Computed properties of Ag2WSe4 (I-42m)

The starting structure is a calculated one, made by putting other elements into a structure from the Materials Project or the Crystallography Open Database and relaxing it with the learned potential PET-OMat.

How was it computed?
Structure relaxed by r2SCAN+rVV10 in our DFT code. Also run on that structure: the hybrid HSE06 (our DFT code) and the hybrid HISS (our DFT code). Relaxed separately: rVV10 (our DFT code).

Computing times, on virtual CPUs of a shared AMD EPYC server
Method | k-points | One run
r2SCAN+rVV10 (our DFT code) | 6×6×6 | 73 s on 1 CPU
r2SCAN+rVV10 (VASP) | 6×6×6 | not given
rVV10 (our DFT code) | 6×6×6 | 47 s on 1 CPU
r2SCAN (GPAW) | 6×6×6 | not given
HISS (our DFT code) | 3×3×3 | 71 s on 1 CPU
HSE06 (our DFT code) | 3×3×3 | 69 s on 1 CPU
One run is the wall time to compute the 7-atom cell from scratch, at fixed geometry with those k-points, plus any analysis of its bands, orbitals and charges, which differs between methods. Semilocal runs correct the energies, forces and stresses of HISS (our DFT code) and HSE06 (our DFT code) for a coarse k-mesh, and a single run's time leaves them out.

Spin-orbit coupling is left out of the properties listed below, though the crystal holds W. HISS is a doubly range-separated hybrid on PBE, with exact exchange only at middle range. The HSE06 k-mesh is coarse, which can put its gap about 0.05 eV off.

What does the calculation predict?
Property | r2SCAN+rVV10 | HSE06 | rVV10 | HISS
Band gap (eV) | 1.16 | 1.69 | 0.98 | 1.85
Formation energy (eV/atom) | −0.230 | n/a | −0.154 | n/a
Volume per atom (Å³) | 26.60 | n/a | 27.41 | n/a
Bulk modulus (GPa) | n/a | n/a | 25 | n/a
Harmonic-mean electron mass (m_e) | 1.234 | n/a | n/a | 0.578
Harmonic-mean hole mass (m_e) | 0.69 | 0.66 | 0.74 | 0.64

In r2SCAN+rVV10 the gap is indirect; the valence edge is mainly Se p and Ag d; the conduction edge is mainly W d.

What is known of its stability?
At 0 K, rVV10 finds no imaginary vibration at the zone centre.

Where are the atoms?
The crystal is tetragonal (I-42m). Its primitive cell in fractional coordinates:
a, b, c = 6.698, 6.698, 6.698 Å; α, β, γ = 126.87°, 126.87°, 78.47°
Se 0.9256 0.3616 0
Se 0.6384 0.6384 0.564
Se 0.3616 0.9256 0
Se 0.0744 0.0744 0.436
Ag 0 0.5 0.5
Ag 0.5 0 0.5
W 0 0 0